Relaxed structures: Cd3ZnTe4

In Cd3ZnTe4, every Zn atom was replaced by Mg or Hg. Each began in the structure of Cd3ZnTe4, and the atoms and the lattice relaxed within its symmetry.

Cd3ZnTe4 (P-4m2), relaxed in PBEsol (VASP):
{"group": "P-4m2", "cell": {"a": 4.507, "c": 12.828}, "sites": [["Cd", "1a", 0, 0, 0], ["Cd", "2f", 0.5, 0.5, 0.2592], ["Te", "2g", 0, 0.5, 0.3894], ["Te", "2g", 0, 0.5, 0.8704], ["Zn", "1d", 0, 0, 0.5]]}

Cd3ZnTe4 (P-4m2), relaxed in LDA (Quantum ESPRESSO):
{"group": "P-4m2", "cell": {"a": 4.452, "c": 12.667}, "sites": [["Cd", "1a", 0, 0, 0], ["Cd", "2f", 0.5, 0.5, 0.2593], ["Te", "2g", 0, 0.5, 0.3894], ["Te", "2g", 0, 0.5, 0.8704], ["Zn", "1d", 0, 0, 0.5]]}

Cd3HgTe4 (P-4m2), relaxed in PBEsol (VASP):
{"group": "P-4m2", "cell": {"a": 4.6, "c": 12.973}, "sites": [["Cd", "1a", 0, 0, 0], ["Cd", "2f", 0.5, 0.5, 0.2497], ["Hg", "1d", 0, 0, 0.5], ["Te", "2g", 0, 0.5, 0.3743], ["Te", "2g", 0, 0.5, 0.8752]]}

Cd3HgTe4 (P-4m2), relaxed in LDA (Quantum ESPRESSO):
{"group": "P-4m2", "cell": {"a": 4.546, "c": 12.81}, "sites": [["Cd", "1a", 0, 0, 0], ["Cd", "2f", 0.5, 0.5, 0.2495], ["Hg", "1d", 0, 0, 0.5], ["Te", "2g", 0, 0.5, 0.3739], ["Te", "2g", 0, 0.5, 0.8753]]}
